Trigonal V2WHf2C5 from first principles

V2WHf2C5 was built from V2WNb2C5 (R-3m; itself made from Nb4WC5 by substitution) by replacing Nb by Hf.

How was it computed?
The geometry is from PBEsol (VASP, 520 eV cutoff) under symmetry constraints. Values from the machine-learned potential MACE-MPA-0 follow a separate relaxation.

Computing times, on virtual CPUs of a shared server
Method | k-points | One run
PBEsol (VASP) | 11×11×11 | 4.2 min on 2 CPUs
r2SCAN+rVV10 (VASP) | 11×11×11 | 6.2 min on 6 CPUs
MACE-MPA-0 | n/a | under 1 s on 1 CPU
One run is the wall time to compute the 10-atom cell from scratch, at fixed geometry with those k-points, plus any analysis of its bands, orbitals and charges, which differs between methods.

The density of states is a broadened average over interpolated bands, and can be 20% or more from the value at the Fermi level itself. The formation energy's elemental references include diamond-cubic C.

Where are the atoms?
data_V2WHf2C5
_symmetry_space_group_name_H-M 'R-3m'
_symmetry_Int_Tables_number 166
_cell_length_a 3.092
_cell_length_b 3.092
_cell_length_c 37.548
_cell_angle_alpha 90
_cell_angle_beta 90
_cell_angle_gamma 120
loop_
_atom_site_label
_atom_site_fract_x
_atom_site_fract_y
_atom_site_fract_z
C1 0 0 0.3942
C2 0 0 0
C3 0 0 0.1998
V1 0 0 0.3041
Hf1 0 0 0.0966
W1 0 0 0.5

What is known of its stability?
At 0 K, MACE-MPA-0 finds no imaginary vibration in a supercell of 40 atoms.

What does the calculation predict?
Method | Formation energy (eV/atom) | Volume per atom (Å³) | Bulk modulus (GPa) | Density of states at E_F (states/eV per atom)
PBEsol | −0.581 | 10.36 | n/a | 0.32
MACE-MPA-0 | −0.518 | 10.59 | 317 | n/a

It has no band gap in PBEsol.